Magnetic moments of V3Pd20B6 (Fm-3m)

The starting structure is that of Ti3Co20B6 (Fm-3m), with Ti replaced by V, and Co replaced by Pd.

Method
VASP relaxed the atoms and the lattice in PBE, with PBE PAW potentials (B, V_pv, Pd), a 520 eV cutoff, Gaussian smearing of 0.1 eV and 4×4×4 k-points along the computed cell's own vectors. The spins are collinear and spin–orbit coupling is left out, so no moment has an orbital part. An atom's moment is the part within a sphere round it, so the atoms' moments needn't add up to the cell's. In a test, such moments on V to Ni lay typically 0.2 to 0.4 μB from measured ordered moments. In a test, a search of spin orders like the one below ended with antiparallel spins for three in four known antiferromagnets, and with parallel ones for seven in eight ferromagnets.

Computing times, on virtual CPUs of a shared server
Method | k-points | Work | Runs | Total CPU time
PBE (VASP) | 4×4×4 | 1 cell of 29 atoms, relaxed | 6 | 3 h
A total includes any relaxation, mostly from another method's geometry, and further runs for band edges, spin states, other properties or references, whose cells and meshes can differ.

The PBE formation energy is against the pure elements, each relaxed by the same method, and has no fitted corrections. In a test on known compounds, such values lay typically 0.05 eV per atom from measured enthalpies, and over 0.18 in one case of ten. It doesn't show whether the crystal is stable against other compounds.

Structure
The crystal is cubic (Fm-3m). Its 29-atom cell in extended XYZ format, in Å:
29
Lattice="0 5.7736 5.7736 5.7736 0 5.7736 5.7736 5.7736 0" pbc="T T T"
B 5.774 5.774 8.413
B 5.774 3.134 5.774
B 3.134 5.774 5.774
B 5.774 5.774 3.134
B 5.774 8.413 5.774
B 8.413 5.774 5.774
V 0 0 0
V 8.66 8.66 8.66
V 2.887 2.887 2.887
Pd 4.403 4.403 7.144
Pd 4.403 7.144 4.403
Pd 7.144 4.403 4.403
Pd 7.144 7.144 7.144
Pd 7.144 7.144 4.403
Pd 7.144 4.403 7.144
Pd 4.403 7.144 7.144
Pd 4.403 4.403 4.403
Pd 1.938 1.938 0
Pd 1.938 5.774 3.836
Pd 5.774 1.938 3.836
Pd 1.938 3.836 5.774
Pd 1.938 0 1.938
Pd 5.774 3.836 1.938
Pd 3.836 1.938 5.774
Pd 3.836 5.774 1.938
Pd 0 1.938 1.938
Pd 3.836 3.836 0
Pd 3.836 0 3.836
Pd 0 3.836 3.836

Spin moments in μB, in the same order of atoms:
PBE: 0.00 0.00 0.00 0.00 0.00 0.00 1.36 1.94 −1.87 0.01 0.01 0.01 0.01 0.04 0.04 0.04 0.04 0.00 0.00 0.00 0.00 0.00 0.00 0.00 0.00 0.00 0.00 0.00 0.00

Results
Net spin moment of the 29-atom cell: PBE gives 1.74 μB
Formation energy: PBE gives −0.210 eV/atom
Volume: PBE gives 13.27 Å³ per atom

In PBE the state given has antiparallel spins that don't cancel, and no gap or one of under 0.1 eV. Its spins started with sizes of 2.5 μB on V. The crystal was first relaxed from a start with parallel spins, and two other patterns of signs were then tried at that geometry. The lower lay 9 meV per atom of V below the first state, so it was relaxed in its turn and is the one given. The first had parallel spins, with a net moment of 5.83 μB for this cell. So small a difference leaves the true order open. The relaxation kept the symmetry of the atoms and their starting spins. Any distortions of under 0.02 Å were then averaged out.